W3SSe5 (P3m1)

This crystal was derived from Pt3SSe5 (P3m1; itself made from PtSe2 by substitution) by replacing Pt by Sn, then replacing Sn by W.

The geometry is from rVV10 (our DFT code, 420 eV cutoff) under symmetry constraints. Values from r2SCAN+rVV10 (our DFT code) and LDA (VASP) follow a separate relaxation.

Computing times, on virtual CPUs of a shared AMD EPYC server
Method | k-points | One run
rVV10 (our DFT code) | 9×9×2 | 31 s on 1 CPU
LDA (VASP) | 9×9×2 | not given
r2SCAN+rVV10 (our DFT code) | 9×9×2 | 46 s on 1 CPU
HSE06 (our DFT code) | 5×5×1 | 93 s on 1 CPU
One run is the wall time to compute the 9-atom cell from scratch, at fixed geometry with those k-points, plus any analysis of its bands, orbitals and charges, which differs between methods.

The cell's proportions changed by 26% as it relaxed. A machine-learned potential finds that this structure, once disturbed, distorts and gains at least 152 meV per atom. The formation energy's elemental references include the S8 molecule. The density of states is a broadened average over interpolated bands, and can be 20% or more from the value at the Fermi level itself. The geometry comes from the rVV10 functional, which tends to make lattice constants too large, by up to about 3%.

The crystal is trigonal, P3m1 (No. 156), with a = 3.340 Å, c = 19.450 Å. Its sites are S 1a (0, 0, 0.9137); Se 1a (0, 0, 0.2437), 1c (2/3, 1/3, 0.0811), 1a (0, 0, 0.5832), 1c (2/3, 1/3, 0.4213), 1c (2/3, 1/3, 0.7608); W 1b (1/3, 2/3, 0.9917), 1b (1/3, 2/3, 0.3325), 1b (1/3, 2/3, 0.6720).

Property | rVV10 | r2SCAN+rVV10 | LDA
Formation energy (eV/atom) | −0.280 | −0.388 | −0.411
Volume per atom (Å³) | 20.88 | 20.28 | 19.17
Bulk modulus (GPa) | 48 | 44 | n/a
Density of states at E_F (states/eV per atom) | 0.42 | 0.36 | 0.33
Shear modulus (GPa) | 26 | 28 | n/a
Highest phonon at Γ (cm⁻¹) | 342 | 364 | n/a

It has no band gap in rVV10, and the states at the Fermi level are mainly W d and Se p.

At 0 K, rVV10 finds no imaginary vibration at the zone centre.